Relaxed structures: Sc

Superlattices of Sc and Nb were built with (0001) interfaces. Each has n planes of Sc and then n of Nb, and n was varied. Each stands free: its atoms and lattice relaxed, so the two kinds of layer share one in-plane lattice. The two pure crystals are given unstrained, in the same structure.

ScNb (P-6m2), 1 + 1 superlattice, relaxed in PBE (VASP):
{"group": "P-6m2", "cell": {"a": 3.066, "c": 5.053}, "sites": [["Nb", "1a", 0, 0, 0], ["Sc", "1d", "1/3", "2/3", 0.5]]}

ScNb (P-3m1), 2 + 2 superlattice, unstable to distortion according to a learned potential, relaxed in PBE (VASP):
{"group": "P-3m1", "cell": {"a": 3.071, "c": 10.179}, "sites": [["Nb", "2d", "1/3", "2/3", 0.8794], ["Sc", "2d", "1/3", "2/3", 0.3619]]}

ScNb (P-6m2), 3 + 3 superlattice, unstable to distortion according to a learned potential, relaxed in PBE (VASP):
{"group": "P-6m2", "cell": {"a": 3.212, "c": 14.316}, "sites": [["Nb", "1c", "1/3", "2/3", 0], ["Nb", "2g", 0, 0, 0.1454], ["Sc", "1b", 0, 0, 0.5], ["Sc", "2h", "1/3", "2/3", 0.313]]}

ScNb (P-3m1), 4 + 4 superlattice, unstable to distortion according to a learned potential, relaxed in PBE (VASP):
{"group": "P-3m1", "cell": {"a": 3.193, "c": 19.282}, "sites": [["Nb", "2d", "1/3", "2/3", 0.0549], ["Nb", "2d", "1/3", "2/3", 0.8329], ["Sc", "2d", "1/3", "2/3", 0.2916], ["Sc", "2d", "1/3", "2/3", 0.5685]]}
